Relaxed structures: NbCrCo

Hydrostatic pressure was applied to NbCrCo. The atoms and the lattice relaxed at each pressure.

NbCrCo (Imma), relaxed in r2SCAN (our DFT code):
{"group": "Imma", "cell": {"a": 4.666, "b": 4.917, "c": 6.815}, "sites": [["Co", "4a", 0, 0, 0], ["Cr", "4c", 0.25, 0.25, 0.25], ["Nb", "4e", 0, 0.25, 0.6219]]}

NbCrCo (Imma), relaxed in PBEsol (our DFT code):
{"group": "Imma", "cell": {"a": 4.644, "b": 4.881, "c": 6.786}, "sites": [["Co", "4a", 0, 0, 0], ["Cr", "4c", 0.25, 0.25, 0.25], ["Nb", "4e", 0, 0.25, 0.6226]]}

NbCrCo (Imma), relaxed in BEEF-vdW (VASP):
{"group": "Imma", "cell": {"a": 4.707, "b": 4.942, "c": 6.871}, "sites": [["Co", "4a", 0, 0, 0], ["Cr", "4c", 0.25, 0.25, 0.25], ["Nb", "4e", 0, 0.25, 0.6223]]}

NbCrCo (Imma), relaxed in r2SCAN+rVV10 (our DFT code):
{"group": "Imma", "cell": {"a": 4.655, "b": 4.903, "c": 6.798}, "sites": [["Co", "4a", 0, 0, 0], ["Cr", "4c", 0.25, 0.25, 0.25], ["Nb", "4e", 0, 0.25, 0.622]]}

NbCrCo (Imma), relaxed in HSE06 (our DFT code):
{"group": "Imma", "cell": {"a": 4.581, "b": 4.903, "c": 6.854}, "sites": [["Co", "4a", 0, 0, 0], ["Cr", "4c", 0.25, 0.25, 0.25], ["Nb", "4e", 0, 0.25, 0.6231]]}

NbCrCo (Imma), at 3 GPa, relaxed in r2SCAN (our DFT code):
{"group": "Imma", "cell": {"a": 4.648, "b": 4.897, "c": 6.789}, "sites": [["Co", "4a", 0, 0, 0], ["Cr", "4c", 0.25, 0.25, 0.25], ["Nb", "4e", 0, 0.25, 0.622]]}

NbCrCo (Imma), at 3 GPa, relaxed in PBEsol (our DFT code):
{"group": "Imma", "cell": {"a": 4.627, "b": 4.861, "c": 6.76}, "sites": [["Co", "4a", 0, 0, 0], ["Cr", "4c", 0.25, 0.25, 0.25], ["Nb", "4e", 0, 0.25, 0.6227]]}

NbCrCo (Imma), at 3 GPa, relaxed in BEEF-vdW (VASP):
{"group": "Imma", "cell": {"a": 4.687, "b": 4.92, "c": 6.842}, "sites": [["Co", "4a", 0, 0, 0], ["Cr", "4c", 0.25, 0.25, 0.25], ["Nb", "4e", 0, 0.25, 0.6225]]}

NbCrCo (Imma), at 3 GPa, relaxed in r2SCAN+rVV10 (our DFT code):
{"group": "Imma", "cell": {"a": 4.638, "b": 4.883, "c": 6.773}, "sites": [["Co", "4a", 0, 0, 0], ["Cr", "4c", 0.25, 0.25, 0.25], ["Nb", "4e", 0, 0.25, 0.6222]]}

NbCrCo (Imma), at 3 GPa, relaxed in HSE06 (our DFT code):
{"group": "Imma", "cell": {"a": 4.565, "b": 4.884, "c": 6.827}, "sites": [["Co", "4a", 0, 0, 0], ["Cr", "4c", 0.25, 0.25, 0.25], ["Nb", "4e", 0, 0.25, 0.6233]]}

NbCrCo (Imma), at 6 GPa, relaxed in r2SCAN (our DFT code):
{"group": "Imma", "cell": {"a": 4.63, "b": 4.878, "c": 6.763}, "sites": [["Co", "4a", 0, 0, 0], ["Cr", "4c", 0.25, 0.25, 0.25], ["Nb", "4e", 0, 0.25, 0.6222]]}

NbCrCo (Imma), at 6 GPa, relaxed in PBEsol (our DFT code):
{"group": "Imma", "cell": {"a": 4.609, "b": 4.844, "c": 6.735}, "sites": [["Co", "4a", 0, 0, 0], ["Cr", "4c", 0.25, 0.25, 0.25], ["Nb", "4e", 0, 0.25, 0.6229]]}

NbCrCo (Imma), at 6 GPa, relaxed in BEEF-vdW (VASP):
{"group": "Imma", "cell": {"a": 4.668, "b": 4.9, "c": 6.814}, "sites": [["Co", "4a", 0, 0, 0], ["Cr", "4c", 0.25, 0.25, 0.25], ["Nb", "4e", 0, 0.25, 0.6226]]}

NbCrCo (Imma), at 6 GPa, relaxed in r2SCAN+rVV10 (our DFT code):
{"group": "Imma", "cell": {"a": 4.62, "b": 4.865, "c": 6.748}, "sites": [["Co", "4a", 0, 0, 0], ["Cr", "4c", 0.25, 0.25, 0.25], ["Nb", "4e", 0, 0.25, 0.6223]]}

NbCrCo (Imma), at 6 GPa, relaxed in HSE06 (our DFT code):
{"group": "Imma", "cell": {"a": 4.55, "b": 4.866, "c": 6.8}, "sites": [["Co", "4a", 0, 0, 0], ["Cr", "4c", 0.25, 0.25, 0.25], ["Nb", "4e", 0, 0.25, 0.6233]]}

NbCrCo (Imma), at 12 GPa, relaxed in r2SCAN (our DFT code):
{"group": "Imma", "cell": {"a": 4.598, "b": 4.843, "c": 6.717}, "sites": [["Co", "4a", 0, 0, 0], ["Cr", "4c", 0.25, 0.25, 0.25], ["Nb", "4e", 0, 0.25, 0.6225]]}

NbCrCo (Imma), at 12 GPa, relaxed in PBEsol (our DFT code):
{"group": "Imma", "cell": {"a": 4.577, "b": 4.81, "c": 6.689}, "sites": [["Co", "4a", 0, 0, 0], ["Cr", "4c", 0.25, 0.25, 0.25], ["Nb", "4e", 0, 0.25, 0.6231]]}

NbCrCo (Imma), at 12 GPa, relaxed in BEEF-vdW (VASP):
{"group": "Imma", "cell": {"a": 4.633, "b": 4.862, "c": 6.763}, "sites": [["Co", "4a", 0, 0, 0], ["Cr", "4c", 0.25, 0.25, 0.25], ["Nb", "4e", 0, 0.25, 0.6228]]}

NbCrCo (Imma), at 12 GPa, relaxed in r2SCAN+rVV10 (our DFT code):
{"group": "Imma", "cell": {"a": 4.588, "b": 4.831, "c": 6.702}, "sites": [["Co", "4a", 0, 0, 0], ["Cr", "4c", 0.25, 0.25, 0.25], ["Nb", "4e", 0, 0.25, 0.6226]]}

NbCrCo (Imma), at 12 GPa, relaxed in HSE06 (our DFT code):
{"group": "Imma", "cell": {"a": 4.523, "b": 4.832, "c": 6.75}, "sites": [["Co", "4a", 0, 0, 0], ["Cr", "4c", 0.25, 0.25, 0.25], ["Nb", "4e", 0, 0.25, 0.6234]]}
